Crystal record: Hf2Mo2CN3 (P-6m2)

The starting structure is that of MoN (P6_3/mmc), with 1/4 of the N replaced by C and 1/2 of the Mo replaced by Hf in one ordered arrangement.

The geometry is from PBEsol (VASP, 520 eV cutoff) under symmetry constraints. Values from the machine-learned potential PET-MAD-S 1.6 follow a separate relaxation.

Computing times, on virtual CPUs of a shared server
Method | k-points | One run
PBEsol (VASP) | 16×16×4 | 4.3 min on 1 CPU
PET-MAD-S 1.6 | n/a | under 1 s on 1 CPU
One run is the wall time to compute the 8-atom cell from scratch, at fixed geometry with those k-points, plus any analysis of its bands, orbitals and charges, which differs between methods.

A machine-learned potential finds that this structure, once disturbed, distorts and gains at least 10 meV per atom. The density of states is a broadened average over interpolated bands, and can be 20% or more from the value at the Fermi level itself. The formation energy's elemental references include diamond-cubic C. The k-mesh alone can make changes of about 3% in the density of states, so its trend here is hardly resolved.

The crystal is hexagonal (P-6m2). Its primitive cell in extended XYZ format, in Å:
8
Lattice="1.4863 0 2.5744 1.4863 0 -2.5744 0 11.3639 0" pbc="T T T"
C 0 0 0
N 1.486 8.578 -0.858
N 1.486 2.786 -0.858
N 0 5.682 0
Mo 1.486 9.993 0.858
Mo 1.486 1.371 0.858
Hf 1.486 7.136 0.858
Hf 1.486 4.228 0.858

At 0 K, PET-MAD-S 1.6 finds it unstable, with imaginary vibration in a supercell of 32 atoms (down to 184i cm⁻¹).

Formation energy (eV/atom): PBEsol gives −0.912, PET-MAD-S 1.6 gives −0.880
Volume per atom (Å³): PBEsol gives 10.87, PET-MAD-S 1.6 gives 11.12
Bulk modulus (GPa): PET-MAD-S 1.6 gives 276
Density of states at E_F (states/eV per atom): PBEsol gives 0.49

It has no band gap in PBEsol, and the states at the Fermi level are mainly Mo d and Hf d.